Relaxed structures: MoSTe

Sheets with different numbers of layers were taken from layered MoSTe, stacked as in the bulk. Each sheet stands free in vacuum, and its atoms and in-plane lattice relaxed.

A sheet of MoSTe (Cm), 1 layer, relaxed in rVV10:
9
Lattice="3.402 0 0 -1.701 8.762 0 0 0 16.8445" pbc="T T F"
Te 0 3.978 6.485
Te 1.701 0.902 6.631
S 1.701 6.805 6.942
Mo 1.701 2.997 8.43
Mo 0 5.882 8.455
Mo 1.701 8.644 8.519
S 0 3.945 9.912
S 1.701 6.732 10.029
Te 1.701 1.007 10.372

A sheet of MoSTe (Cm), 2 layers, relaxed in rVV10:
18
Lattice="3.4037 0 0 -1.7019 8.778 0 0 0 23.6887" pbc="T T F"
Te 0 3.969 6.481
Te 1.702 0.901 6.6
S 1.702 6.795 6.92
Mo 1.702 2.988 8.424
Mo 0 5.882 8.442
Mo 1.702 8.646 8.478
S 0 3.942 9.908
S 1.702 6.75 10.006
Te 1.702 0.969 10.338
Te 1.702 5.313 13.348
Te 0 2.261 13.509
S 0 8.15 13.795
Mo 0 4.35 15.309
Mo 1.702 7.23 15.312
Mo 1.702 1.214 15.378
S 1.702 5.301 16.784
S 0 8.081 16.885
Te 0 2.341 17.233

A sheet of MoSTe (Cm), 3 layers, relaxed in rVV10:
27
Lattice="3.4045 0 0 -1.7023 8.7853 0 0 0 30.5329" pbc="T T F"
Te 0 3.959 6.478
Te 1.702 0.889 6.596
S 1.702 6.787 6.915
Mo 1.702 2.977 8.42
Mo 0 5.873 8.437
Mo 1.702 8.638 8.473
S 0 3.932 9.903
S 1.702 6.742 10.002
Te 1.702 0.955 10.332
Te 1.702 5.305 13.344
Te 0 2.265 13.478
S 0 8.137 13.771
Mo 1.702 1.205 15.335
Mo 0 4.342 15.303
Mo 1.702 7.228 15.298
S 1.702 5.298 16.781
S 0 8.096 16.862
Te 0 2.306 17.198
Te 0 6.654 20.198
Te 1.702 3.6 20.359
S 0 0.708 20.644
Mo 0 2.55 22.226
Mo 1.702 5.691 22.158
Mo 0 8.572 22.161
S 0 6.643 23.633
S 0 0.639 23.733
Te 1.702 3.679 24.08
